Relaxed structures: Au2Sn3

Films of Au2Sn3 were cut with (10-10), (11-20) or (10-11) faces. Each has the bulk's composition, and bare surfaces. The in-plane lattice was held at the bulk's, and all atoms relaxed.

The (10-10) surface of Au2Sn3 (R-3c), 8.4 Å film, relaxed in r2SCAN:
40
Lattice="7.2994 0 0 0 16.2552 0 0 0 19.2941" pbc="T T F"
Sn 0.22 4.279 6.439
Sn 7.079 12.407 6.439
Sn 2.564 2.378 6.706
Sn 0.673 7.23 6.697
Sn 4.736 10.505 6.706
Sn 6.627 15.358 6.697
Au 5.1 3.21 7.049
Au 2.2 11.337 7.049
Sn 4.393 5.864 7.597
Sn 2.906 13.992 7.597
Au 4.343 0.22 7.885
Au 2.957 8.348 7.885
Au 1.471 0.229 8.036
Au 5.829 8.356 8.036
Sn 6.554 1.737 8.833
Sn 0.745 9.864 8.833
Au 6.84 5.777 9.028
Au 0.459 13.904 9.028
Sn 1.748 3.949 9.22
Sn 5.551 12.077 9.22
Sn 1.901 6.888 10.075
Sn 5.398 15.015 10.075
Au 4.109 5.06 10.266
Au 3.19 13.188 10.266
Sn 2.904 0.973 10.461
Sn 4.395 9.1 10.461
Au 5.121 2.48 11.258
Au 2.179 10.608 11.258
Au 0.693 2.489 11.409
Au 6.606 10.617 11.409
Sn 6.556 4.973 11.697
Sn 0.744 13.1 11.697
Au 5.85 7.627 12.245
Au 1.45 15.755 12.245
Sn 6.213 0.331 12.588
Sn 2.977 3.607 12.597
Sn 1.086 8.459 12.588
Sn 4.322 11.734 12.597
Sn 3.43 6.558 12.855
Sn 3.87 14.685 12.855

The (10-10) surface of Au2Sn3 (R-3c), 8.4 Å film, relaxed in PBEsol:
40
Lattice="7.2708 0 0 0 16.0529 0 0 0 19.2941" pbc="T T F"
Sn 0.136 4.242 6.5
Sn 7.135 12.268 6.5
Sn 2.481 2.355 6.676
Sn 0.706 7.136 6.747
Sn 4.79 10.381 6.676
Sn 6.565 15.163 6.747
Au 5 3.158 7.111
Au 2.271 11.184 7.111
Sn 4.317 5.813 7.594
Sn 2.954 13.84 7.594
Au 4.297 0.314 7.836
Au 2.973 8.341 7.836
Au 1.457 0.211 8.034
Au 5.814 8.237 8.034
Sn 6.546 1.739 8.868
Sn 0.725 9.766 8.868
Au 6.783 5.697 9.048
Au 0.488 13.724 9.048
Sn 1.745 3.867 9.256
Sn 5.526 11.894 9.256
Sn 1.891 6.835 10.038
Sn 5.38 14.861 10.038
Au 4.123 5.005 10.247
Au 3.148 13.031 10.247
Sn 2.91 0.936 10.426
Sn 4.36 8.962 10.426
Au 5.093 2.465 11.26
Au 2.178 10.491 11.26
Au 0.662 2.361 11.458
Au 6.609 10.388 11.458
Sn 6.589 4.888 11.7
Sn 0.682 12.915 11.7
Au 5.906 7.544 12.183
Au 1.364 15.571 12.183
Sn 2.929 3.566 12.548
Sn 4.342 11.592 12.548
Sn 6.116 0.321 12.618
Sn 1.154 8.347 12.618
Sn 3.5 6.46 12.794
Sn 3.771 14.487 12.794

The (11-20) surface of Au2Sn3 (R-3c), 10.9 Å film, relaxed in r2SCAN:
30
Lattice="6.8643 0.0194 0 -0.9258 9.9772 0 0 0 22.6851" pbc="T T F"
Sn 0.335 5.799 6.515
Sn 5.14 9.186 6.515
Sn 3.201 2.504 6.743
Au 5.571 1.53 7.754
Au 0.83 3.478 7.754
Au 4.887 6.753 7.751
Au 0.588 8.232 7.751
Sn 1.358 0.804 8.604
Sn 5.043 4.204 8.604
Sn 2.738 7.493 9.106
Sn 4.426 0.797 10.075
Sn 1.976 4.211 10.075
Sn -0.694 7.483 10.216
Au 1.929 1.54 11.184
Au 4.473 3.468 11.184
Au 1.466 6.529 11.501
Au 4.01 8.456 11.501
Sn -0.231 2.494 12.469
Sn 3.963 5.786 12.61
Sn 1.513 9.2 12.61
Sn 3.201 2.504 13.579
Sn 0.896 5.793 14.081
Sn 4.58 9.192 14.081
Au 5.35 1.764 14.934
Au 1.051 3.244 14.934
Au 5.108 6.519 14.931
Au 0.367 8.467 14.931
Sn 2.738 7.493 15.942
Sn 0.798 0.811 16.17
Sn 5.603 4.197 16.17

The (11-20) surface of Au2Sn3 (R-3c), 10.9 Å film, relaxed in PBEsol:
30
Lattice="6.801 -0.0092 0 -0.9586 9.9096 0 0 0 22.6851" pbc="T T F"
Sn 0.335 5.768 6.53
Sn 5.028 9.087 6.53
Sn 3.161 2.473 6.814
Au 5.517 1.508 7.743
Au 0.805 3.438 7.743
Au 4.804 6.645 7.716
Au 0.559 8.21 7.716
Sn 1.293 0.792 8.684
Sn 5.028 4.154 8.684
Sn 2.682 7.428 9.087
Sn 4.377 0.774 10.065
Sn 1.945 4.172 10.065
Sn -0.719 7.432 10.157
Au 1.912 1.54 11.223
Au 4.41 3.405 11.223
Au 1.432 6.495 11.462
Au 3.931 8.36 11.462
Sn -0.24 2.477 12.528
Sn 3.897 5.728 12.62
Sn 1.466 9.127 12.62
Sn 3.161 2.473 13.598
Sn 0.814 5.747 14.001
Sn 4.549 9.108 14.001
Au 5.038 6.462 14.942
Au 0.326 8.393 14.942
Au 5.283 1.69 14.969
Au 1.038 3.255 14.969
Sn 2.682 7.428 15.871
Sn 0.814 0.814 16.155
Sn 5.507 4.132 16.155

The (10-11) surface of Au2Sn3 (R-3c), 11.7 Å film, relaxed in r2SCAN:
20
Lattice="6.8644 -0.0156 0 -2.9693 6.1889 0 0 0 23.7317" pbc="T T F"
Sn 2.425 4.544 7.165
Sn 2.928 1.662 7.533
Au -1.952 5.83 7.475
Au 5.531 1.07 7.969
Sn -0.432 3.647 8.037
Au 1.974 3.234 9.738
Sn 1.131 0.584 10.087
Sn 2.046 6.004 10.396
Au -0.408 4.566 10.76
Sn 4.207 2.995 11.262
Sn 0.644 2.576 12.469
Au 5.258 1.005 12.971
Sn -0.164 5.756 13.336
Sn 3.719 4.986 13.644
Au 2.876 2.337 13.994
Sn 5.282 1.924 15.694
Au -0.68 4.501 15.763
Sn 1.922 3.909 16.199
Au 3.833 5.929 16.256
Sn 2.425 1.026 16.566

The (10-11) surface of Au2Sn3 (R-3c), 11.7 Å film, relaxed in PBEsol:
20
Lattice="6.801 0.0074 0 -2.9212 6.1417 0 0 0 23.7317" pbc="T T F"
Sn 2.449 4.53 7.23
Au -1.888 5.797 7.531
Sn 2.921 1.651 7.603
Au 5.512 1.075 8.025
Sn -0.411 3.613 8.052
Au 1.911 3.216 9.778
Sn 1.05 0.604 10.151
Sn 1.976 5.959 10.418
Au -0.443 4.539 10.761
Sn 4.18 2.923 11.186
Sn 0.644 2.631 12.546
Au 5.267 1.015 12.97
Sn -0.073 5.736 13.314
Sn 3.775 4.95 13.581
Au 2.913 2.338 13.954
Sn 5.236 1.941 15.679
Au -0.688 4.478 15.707
Sn 1.904 3.903 16.129
Au 3.791 5.898 16.2
Sn 2.376 1.023 16.502
